Computed properties of VCo3Ga2 (P4/mmm)

The starting structure is a calculated one from the Alexandria database (agm003438007).

Method
Our DFT code relaxed the cell in r2SCAN, with our DFT code's soft PAW datasets, plane waves to 500 eV, Gaussian smearing of 0.1 eV. That geometry also served for the hybrid HSE06 (our DFT code). A copy was also relaxed with PBEsol (our DFT code).

Computing times, on virtual CPUs of a shared Intel Xeon server
Method | k-points | One run
r2SCAN (our DFT code) | 13×13×4 | 64 s on 1 CPU
r2SCAN (GPAW) | 13×13×4 | not given
PBEsol (our DFT code) | 13×13×4 | 41 s on 1 CPU
TM (VASP) | 13×13×4 | not given
r2SCAN (our DFT code, second run) | 13×13×4 | 57 s on 1 CPU
HSE06 (our DFT code) | 12×12×4 | 48 s on 6 CPUs
HSE12s (our DFT code) | 12×12×4 | 3.2 min on 6 CPUs
PBEsol+DMFT (w2dynamics) | 14×14×4 | not given
One run is the wall time to compute the 6-atom cell from scratch, at fixed geometry with those k-points, plus any analysis of its bands, orbitals and charges, which differs between methods. DMFT's k-points and times are for primitive cells, which can have fewer atoms, and one run covers its bands and all the iterations of its loop.

The properties listed below are for a state with no moment on Co. HSE06 tends to make a metal's bands too wide and its moments too large, so a GGA is often nearer to measurement. The density of states is a broadened average over interpolated bands, and can be 20% or more from the value at the Fermi level itself.

Structure
The crystal is tetragonal (P4/mmm). Its primitive cell in JSON:
{"lattice_angstrom": [[2.709, 0.0, 0.0], [0.0, 2.709, 0.0], [0.0, 0.0, 9.3956]], "species": ["V", "Co", "Co", "Co", "Ga", "Ga"], "fractional": [[0.0, 0.0, 0.0], [0.5, 0.5, 0.5], [0.5, 0.5, 0.1725], [0.5, 0.5, 0.8275], [0.0, 0.0, 0.3366], [0.0, 0.0, 0.6634]]}

Properties
Property | r2SCAN | HSE06 | PBEsol
Formation energy (eV/atom) | −0.137 | n/a | −0.285
Volume per atom (Å³) | 11.49 | n/a | 11.41
Bulk modulus (GPa) | n/a | n/a | 216
Density of states at E_F (states/eV per atom) | 0.64 | 0.40 | 0.73
Shear modulus (GPa) | n/a | n/a | 95

It has no band gap in r2SCAN, and the states at the Fermi level are mainly Co d and V d. It has none in HSE06 or HSE12s either. The machine-learned potential SevenNet-l3i5 has no result, as it relaxes the parent to another structure. Dynamical mean-field theory (PBEsol+DMFT in w2dynamics; U = 7.3 eV and J = 0.88 eV on Co d; U = 4.9 eV and J = 0.64 eV on V d) describes the paramagnet at 600 K. Such results depend on U and J. The paramagnet is a Fermi liquid. It has a mass enhancement of 1.5 and no large unscreened d moment.

Stability
At 0 K, PBEsol finds no imaginary vibration at the zone centre.